Relaxed structures: Al2CS

In Al2CS, every Al atom was replaced by Ga or In. Each began in the structure of Al2CS, and the atoms and the lattice relaxed within its symmetry.

Al2CS (I-42d), relaxed in PBEsol (VASP):
{"group": "I-42d", "cell": {"a": 5.012, "c": 9.672}, "sites": [["Al", "8d", 0.1766, 0.75, 0.125], ["C", "4a", 0, 0, 0], ["S", "4b", 0, 0, 0.5]]}

Al2CS (I-42d), relaxed in LDA (GPAW):
{"group": "I-42d", "cell": {"a": 4.978, "c": 9.61}, "sites": [["Al", "8d", 0.1766, 0.75, 0.125], ["C", "4a", 0, 0, 0], ["S", "4b", 0, 0, 0.5]]}

Al2CS (I-42d), relaxed in MS2 (GPAW):
{"group": "I-42d", "cell": {"a": 5.011, "c": 9.693}, "sites": [["Al", "8d", 0.177, 0.75, 0.125], ["C", "4a", 0, 0, 0], ["S", "4b", 0, 0, 0.5]]}

Al2CS (I-42d), relaxed in HSEsol (VASP):
{"group": "I-42d", "cell": {"a": 4.985, "c": 9.623}, "sites": [["Al", "8d", 0.1765, 0.75, 0.125], ["C", "4a", 0, 0, 0], ["S", "4b", 0, 0, 0.5]]}

Al2CS (I-42d), relaxed in PBEsol+D3 (SIESTA):
{"group": "I-42d", "cell": {"a": 5.014, "c": 9.661}, "sites": [["Al", "8d", 0.1769, 0.75, 0.125], ["C", "4a", 0, 0, 0], ["S", "4b", 0, 0, 0.5]]}

Ga2CS (I-42d), relaxed in PBEsol (VASP):
{"group": "I-42d", "cell": {"a": 5.059, "c": 9.788}, "sites": [["C", "4a", 0, 0, 0], ["Ga", "8d", 0.1761, 0.75, 0.125], ["S", "4b", 0, 0, 0.5]]}

Ga2CS (I-42d), relaxed in LDA (GPAW):
{"group": "I-42d", "cell": {"a": 5.055, "c": 9.81}, "sites": [["C", "4a", 0, 0, 0], ["Ga", "8d", 0.1791, 0.75, 0.125], ["S", "4b", 0, 0, 0.5]]}

Ga2CS (I-42d), relaxed in MS2 (GPAW):
{"group": "I-42d", "cell": {"a": 5.114, "c": 9.92}, "sites": [["C", "4a", 0, 0, 0], ["Ga", "8d", 0.1784, 0.75, 0.125], ["S", "4b", 0, 0, 0.5]]}

Ga2CS (I-42d), relaxed in HSE06 (VASP):
{"group": "I-42d", "cell": {"a": 5.077, "c": 9.814}, "sites": [["C", "4a", 0, 0, 0], ["Ga", "8d", 0.1755, 0.75, 0.125], ["S", "4b", 0, 0, 0.5]]}

Ga2CS (I-42d), relaxed in HSEsol (VASP):
{"group": "I-42d", "cell": {"a": 5.035, "c": 9.743}, "sites": [["C", "4a", 0, 0, 0], ["Ga", "8d", 0.1762, 0.75, 0.125], ["S", "4b", 0, 0, 0.5]]}

In2CS (I-42d), relaxed in PBEsol (VASP):
{"group": "I-42d", "cell": {"a": 5.531, "c": 10.683}, "sites": [["C", "4a", 0, 0, 0], ["In", "8d", 0.1807, 0.75, 0.125], ["S", "4b", 0, 0, 0.5]]}

In2CS (I-42d), relaxed in LDA (GPAW):
{"group": "I-42d", "cell": {"a": 5.463, "c": 10.571}, "sites": [["C", "4a", 0, 0, 0], ["In", "8d", 0.1807, 0.75, 0.125], ["S", "4b", 0, 0, 0.5]]}

In2CS (I-42d), relaxed in MS2 (GPAW):
{"group": "I-42d", "cell": {"a": 5.548, "c": 10.721}, "sites": [["C", "4a", 0, 0, 0], ["In", "8d", 0.1801, 0.75, 0.125], ["S", "4b", 0, 0, 0.5]]}

In2CS (I-42d), relaxed in HSEsol (VASP):
{"group": "I-42d", "cell": {"a": 5.502, "c": 10.619}, "sites": [["C", "4a", 0, 0, 0], ["In", "8d", 0.1805, 0.75, 0.125], ["S", "4b", 0, 0, 0.5]]}

In2CS (I-42d), relaxed in PBEsol+D3 (SIESTA):
{"group": "I-42d", "cell": {"a": 5.537, "c": 10.664}, "sites": [["C", "4a", 0, 0, 0], ["In", "8d", 0.1794, 0.75, 0.125], ["S", "4b", 0, 0, 0.5]]}

Ga2CS (I-42d), held on the lattice of Al2CS, relaxed in r2SCAN (VASP):
{"group": "I-42d", "cell": {"a": 5.009, "c": 9.676}, "sites": [["C", "4a", 0, 0, 0], ["Ga", "8d", 0.1775, 0.75, 0.125], ["S", "4b", 0, 0, 0.5]]}

Ga2CS (I-42d), held on the lattice of Al2CS, relaxed in PBEsol (VASP):
{"group": "I-42d", "cell": {"a": 5.012, "c": 9.672}, "sites": [["C", "4a", 0, 0, 0], ["Ga", "8d", 0.177, 0.75, 0.125], ["S", "4b", 0, 0, 0.5]]}

Ga2CS (I-42d), held on the lattice of Al2CS, relaxed in LDA (GPAW):
{"group": "I-42d", "cell": {"a": 4.978, "c": 9.61}, "sites": [["C", "4a", 0, 0, 0], ["Ga", "8d", 0.1805, 0.75, 0.125], ["S", "4b", 0, 0, 0.5]]}

Ga2CS (I-42d), held on the lattice of Al2CS, relaxed in MS2 (GPAW):
{"group": "I-42d", "cell": {"a": 5.011, "c": 9.693}, "sites": [["C", "4a", 0, 0, 0], ["Ga", "8d", 0.1801, 0.75, 0.125], ["S", "4b", 0, 0, 0.5]]}

Ga2CS (I-42d), held on the lattice of Al2CS, relaxed in HSE06 (VASP):
{"group": "I-42d", "cell": {"a": 5.007, "c": 9.668}, "sites": [["C", "4a", 0, 0, 0], ["Ga", "8d", 0.1768, 0.75, 0.125], ["S", "4b", 0, 0, 0.5]]}

Ga2CS (I-42d), held on the lattice of Al2CS, relaxed in HSEsol (VASP):
{"group": "I-42d", "cell": {"a": 4.985, "c": 9.623}, "sites": [["C", "4a", 0, 0, 0], ["Ga", "8d", 0.1772, 0.75, 0.125], ["S", "4b", 0, 0, 0.5]]}
